VSnS3Se (P3m1)

The starting structure is that of SnS2 (P6_3mc), with 1/4 of the S replaced by Se and 1/2 of the Sn replaced by V in one ordered arrangement.

VASP relaxed the cell in PBE+D3(BJ), with PBE PAW potentials (S, V_sv, Se, Sn_d), a 500 eV cutoff, Gaussian smearing of 0.1 eV.

Computing times, on virtual CPUs of a shared server
Method | k-points | One run
PBE+D3(BJ) (VASP) | 11×11×3 | 3.8 min on 2 CPUs
One run is the wall time to compute the 6-atom cell from scratch, at fixed geometry with those k-points, plus any analysis of its bands, orbitals and charges, which differs between methods.

A machine-learned potential finds that this structure, once disturbed, distorts and gains at least 14 meV per atom. The density of states is a broadened average over interpolated bands, and can be 20% or more from the value at the Fermi level itself. The formation energy's elemental references include the S8 molecule. The spins were started parallel, and another order may lie lower.

The crystal is trigonal, P3m1 (No. 156), with a = 3.513 Å, c = 11.532 Å. Its sites are S 1c (2/3, 1/3, 0.2430), 1b (1/3, 2/3, 0.0148), 1b (1/3, 2/3, 0.4825); V 1a (0, 0, 0.1297); Se 1a (0, 0, 0.7644); Sn 1c (2/3, 1/3, 0.6156).

Property | PBE+D3(BJ)
Formation energy (eV/atom) | −0.573
Spin moment per atom (μB) | 0.18
Volume per atom (Å³) | 20.55
Density of states at E_F (states/eV per atom) | 0.41

It has no band gap in PBE+D3(BJ), and the states at the Fermi level are mainly V d.